Relaxed structures: BaNiGe

Films of BaNiGe with (100) faces were cut to different thicknesses. Each has the bulk's composition, and bare surfaces. The in-plane lattice was held at the bulk's, and all atoms relaxed.

BaNiGe (Pnma), relaxed in r2SCAN:
{"group": "Pnma", "cell": {"a": 6.016, "b": 4.173, "c": 12.052}, "sites": [["Ba", "4c", 0.1192, 0.25, 0.8515], ["Ge", "4c", 0.1281, 0.75, 0.619], ["Ni", "4c", 0.095, 0.25, 0.5402]]}

BaNiGe (Pnma), relaxed in PBEsol:
{"group": "Pnma", "cell": {"a": 5.865, "b": 4.161, "c": 11.847}, "sites": [["Ba", "4c", 0.116, 0.25, 0.8524], ["Ge", "4c", 0.1277, 0.75, 0.623], ["Ni", "4c", 0.093, 0.25, 0.5422]]}

BaNiGe (Pnma), relaxed in r2SCAN+SOC:
{"group": "Pnma", "cell": {"a": 6.015, "b": 4.173, "c": 12.05}, "sites": [["Ba", "4c", 0.1192, 0.25, 0.8515], ["Ge", "4c", 0.1281, 0.75, 0.6191], ["Ni", "4c", 0.095, 0.25, 0.5402]]}

The (100) surface of BaNiGe (Pnma), 5.9 Å film, relaxed in r2SCAN:
12
Lattice="4.1735 0 0 0 12.0514 0 0 0 17.43" pbc="T T F"
Ba 3.13 3.014 5.818
Ge 1.043 1.016 7.452
Ge 1.043 5.01 7.454
Ba 1.043 9.037 7.856
Ni 3.13 0.294 8.06
Ni 3.13 5.732 8.062
Ni 1.043 6.32 9.37
Ni 1.043 11.758 9.368
Ba 3.13 3.012 9.574
Ge 3.13 7.042 9.978
Ge 3.13 11.036 9.976
Ba 1.043 9.039 11.612

The (100) surface of BaNiGe (Pnma), 5.9 Å film, relaxed in PBEsol:
12
Lattice="4.1612 0 0 0 11.8474 0 0 0 17.43" pbc="T T F"
Ba 3.121 2.963 5.843
Ge 1.04 1.06 7.48
Ge 1.04 4.864 7.482
Ba 1.04 8.884 7.855
Ni 3.121 0.316 8.075
Ni 3.121 5.608 8.077
Ni 1.04 6.239 9.355
Ni 1.04 11.532 9.353
Ba 3.121 2.961 9.575
Ge 3.121 6.984 9.95
Ge 3.121 10.787 9.948
Ba 1.04 8.886 11.587

The (100) surface of BaNiGe (Pnma), 8.8 Å film, relaxed in r2SCAN:
18
Lattice="4.1735 0 0 0 12.0514 0 0 0 20.3624" pbc="T T F"
Ge 1.043 1.343 6.528
Ba 3.13 3.944 6.512
Ni 3.13 0.482 6.82
Ni 1.043 11.451 7.761
Ba 1.043 7.867 8.033
Ge 3.13 10.56 8.015
Ge 1.043 4.644 9.223
Ba 3.13 1.761 9.489
Ni 3.13 5.608 9.567
Ni 1.043 6.443 10.796
Ba 1.043 10.291 10.873
Ge 3.13 7.407 11.139
Ge 1.043 1.491 12.347
Ba 3.13 4.184 12.33
Ni 3.13 0.6 12.602
Ni 1.043 11.57 13.542
Ge 3.13 10.708 13.834
Ba 1.043 8.107 13.85

The (100) surface of BaNiGe (Pnma), 8.8 Å film, relaxed in PBEsol:
18
Lattice="4.1612 0 0 0 11.8474 0 0 0 20.3624" pbc="T T F"
Ba 3.121 3.906 6.617
Ge 1.04 1.383 6.657
Ni 3.121 0.509 6.94
Ni 1.04 11.219 7.776
Ge 3.121 10.323 8.032
Ba 1.04 7.69 8.076
Ge 1.04 4.497 9.28
Ba 3.121 1.725 9.551
Ni 3.121 5.476 9.59
Ni 1.04 6.371 10.772
Ba 1.04 10.122 10.811
Ge 3.121 7.351 11.082
Ge 1.04 1.524 12.33
Ba 3.121 4.157 12.286
Ni 3.121 0.628 12.586
Ni 1.04 11.339 13.423
Ba 1.04 7.942 13.745
Ge 3.121 10.464 13.705

The (100) surface of BaNiGe (Pnma), 11.7 Å film, relaxed in r2SCAN:
24
Lattice="4.1735 0 0 0 12.0514 0 0 0 23.2948" pbc="T T F"
Ba 3.13 3.879 6.379
Ge 1.043 1.313 6.563
Ni 3.13 0.471 6.904
Ba 1.043 8.018 7.865
Ni 1.043 11.511 7.936
Ge 3.13 10.636 8.236
Ge 1.043 4.701 8.99
Ni 3.13 5.642 9.295
Ba 3.13 1.799 9.56
Ni 1.043 6.517 10.495
Ge 3.13 7.493 10.776
Ba 1.043 10.328 11.054
Ba 3.13 4.303 12.241
Ge 1.043 1.467 12.519
Ni 3.13 0.492 12.8
Ba 1.043 7.825 13.735
Ni 1.043 11.667 14
Ge 3.13 10.727 14.305
Ge 1.043 4.61 15.058
Ba 3.13 1.993 15.43
Ni 3.13 5.485 15.359
Ni 1.043 6.497 16.39
Ge 3.13 7.338 16.732
Ba 1.043 9.905 16.916

The (100) surface of BaNiGe (Pnma), 11.7 Å film, relaxed in PBEsol:
24
Lattice="4.1612 0 0 0 11.8474 0 0 0 23.2948" pbc="T T F"
Ba 3.121 3.807 6.492
Ge 1.04 1.312 6.699
Ni 3.121 0.453 7.034
Ba 1.04 7.868 7.922
Ni 1.04 11.283 8.047
Ge 3.121 10.413 8.38
Ge 1.04 4.584 9.028
Ni 3.121 5.534 9.332
Ba 3.121 1.772 9.625
Ni 1.04 6.449 10.489
Ge 3.121 7.433 10.762
Ba 1.04 10.177 11.094
Ba 3.121 4.253 12.2
Ge 1.04 1.509 12.533
Ni 3.121 0.525 12.805
Ba 1.04 7.696 13.67
Ni 1.04 11.458 13.963
Ge 3.121 10.508 14.267
Ge 1.04 4.489 14.915
Ni 3.121 5.359 15.247
Ba 3.121 1.944 15.373
Ni 1.04 6.376 16.261
Ge 3.121 7.236 16.596
Ba 1.04 9.73 16.803

The (100) surface of BaNiGe (Pnma), 11.7 Å film, relaxed in r2SCAN+SOC:
24
Lattice="4.1729 0 0 0 12.0506 0 0 0 23.2948" pbc="T T F"
Ba 3.13 3.879 6.38
Ge 1.043 1.313 6.563
Ni 3.13 0.471 6.905
Ba 1.043 8.017 7.864
Ni 1.043 11.51 7.936
Ge 3.13 10.633 8.237
Ge 1.043 4.701 8.99
Ni 3.13 5.642 9.295
Ba 3.13 1.799 9.56
Ni 1.043 6.517 10.495
Ge 3.13 7.493 10.776
Ba 1.043 10.329 11.054
Ba 3.13 4.303 12.24
Ge 1.043 1.468 12.519
Ni 3.13 0.492 12.8
Ba 1.043 7.824 13.735
Ni 1.043 11.667 14
Ge 3.13 10.726 14.305
Ge 1.043 4.608 15.058
Ba 3.13 1.992 15.43
Ni 3.13 5.484 15.359
Ni 1.043 6.496 16.39
Ge 3.13 7.338 16.732
Ba 1.043 9.904 16.915
